Crystal record: Sr2YSbO6 (R-3)

The starting structure is a calculated one from the Alexandria database (agm002230409).

Method
Structure relaxed by HSE06 in our DFT code. Relaxed separately: r2SCAN (our DFT code), the machine-learned potential SevenNet-l3i5+D3(BJ) and r2SCAN+D3(BJ)-ATM (our DFT code).

Computing times, on virtual CPUs of a shared AMD EPYC server
Method | k-points | One run
HSE06 (our DFT code) | 5×5×5 | 52 s on 2 CPUs
HSE06 (VASP) | 3×3×3 | not given
r2SCAN (our DFT code) | 5×5×5 | 30 s on 1 CPU
r2SCAN+D3(BJ)-ATM (our DFT code) | 5×5×5 | 17 s on 1 CPU
HISS (our DFT code) | 3×3×3 | 43 s on 1 CPU
SevenNet-l3i5+D3(BJ) | n/a | under 1 s on 1 CPU
One run is the wall time to compute the 10-atom cell from scratch, at fixed geometry with those k-points, plus any analysis of its bands, orbitals and charges, which differs between methods. Semilocal runs correct the energies, forces and stresses of HSE06 (VASP) for a coarse k-mesh, and a single run's time leaves them out.

Spin-orbit coupling is left out of the properties listed below, though the crystal holds Sb.

Properties
Property | HSE06 | r2SCAN | SevenNet-l3i5+D3(BJ) | r2SCAN+D3(BJ)-ATM
Band gap (eV) | 5.80 | 4.77 | n/a | 4.83
Formation energy (eV/atom) | −2.754 | −2.942 | −2.792 | −2.991
Volume per atom (Å³) | 14.02 | 14.10 | 14.27 | 14.00
Harmonic-mean electron mass (m_e) | n/a | 0.425 | n/a | 0.427
Harmonic-mean hole mass (m_e) | n/a | 3.19 | n/a | 3.21
Highest TO phonon at Γ (cm⁻¹) | n/a | n/a | 737 | n/a

In HSE06 the gap is indirect. HLE16 in the program VASP disagrees on the harmonic-mean electron mass, giving 0.644 m_e.

Stability
At 0 K, PBEsol in our DFT code finds it unstable against strain.

Structure
Trigonal, R-3 (No. 148, hexagonal axes), with a = 5.860 Å, c = 14.145 Å
O 18f (0.2479, 0.3570, 0.0863)
Sr 6c (0, 0, 0.2544)
Y 3a (0, 0, 0)
Sb 3b (0, 0, 1/2)

Sr has 3 O at 2.53 Å; Y has 6 O at 2.22 Å; Sb has 6 O at 1.98 Å.